Crystal record: Ag2SbGaTe4 (C2)

This crystal was built from Ag2SbGaTe4 (Fmm2) by rearranging the Ag and Sb atoms into a pattern of space group C2.

HSE06: hybrid DFT (VASP), gave the structure
r2SCAN: meta-GGA DFT (VASP), relaxed for itself
PET-OMat-S: machine-learned potential, relaxed for itself
r2SCAN+D3(BJ): meta-GGA DFT (VASP), at the HSE06 geometry

Computing times, on virtual CPUs of a shared Intel Xeon server
Method | k-points | One run
HSE06 (VASP) | 3×3×3 | 8.4 min on 16 CPUs
r2SCAN (VASP) | 6×6×6 | 4 min on 8 CPUs
r2SCAN+D3(BJ) (VASP) | 6×6×6 | 15 min on 4 CPUs
r2SCAN0 (VASP) | 3×3×3 | 5.2 min on 16 CPUs
PET-OMat-S | n/a | under 1 s on 1 CPU
One run is the wall time to compute the 8-atom cell from scratch, at fixed geometry with those k-points, plus any analysis of its bands, orbitals and charges, which differs between methods. Semilocal runs correct the energies, forces and stresses of HSE06 (VASP) for a coarse k-mesh, and a single run's time leaves them out.

To within 0.02 Å, the relaxed crystal has the higher symmetry I-4. In a test of crystals so near a higher symmetry, about one in twenty had stopped over 1 meV per atom short of its minimum. Spin-orbit coupling is left out of the properties listed below, though the crystal holds Sb and Te. The HSE06 k-mesh is coarse, which can put its gap about 0.05 eV off.

Monoclinic, C2 (No. 5), with a = 9.190 Å, b = 12.935 Å, c = 6.497 Å, β = 135.0°
Ga 2a (0, 0.7573, 0)
Ag 2b (0, 0.5072, 1/2), 2a (0, 0.2573, 0)
Sb 2b (0, 0.0074, 1/2)
Te 4c (0.274, 0.1425, 0.524), 4c (0.250, 0.8722, 0.024)

Ga has 4 Te at 2.65 Å; Ag has 4 Te at 2.80 to 2.83 Å; Sb has 4 Te at 2.98 Å.

Band gap (eV): HSE06 gives 0.88, r2SCAN gives 0.56, r2SCAN+D3(BJ) gives 0.55
Formation energy (eV/atom): HSE06 gives −0.179, r2SCAN gives −0.132, PET-OMat-S gives −0.130
Volume per atom (Å³): HSE06 gives 34.15, r2SCAN gives 33.97, PET-OMat-S gives 34.91
Bulk modulus (GPa): PET-OMat-S gives 37

In HSE06 the gap is indirect. r2SCAN0 typically makes a semiconductor's gap 0.7 eV too wide. The hybrid r2SCAN0 in the program VASP disagrees on the band gap, giving 1.56 eV. PBEsol in the program VASP disagrees on the band gap, giving 0.31 eV.

At 0 K, PET-OMat-S finds no imaginary vibration in a supercell of 64 atoms.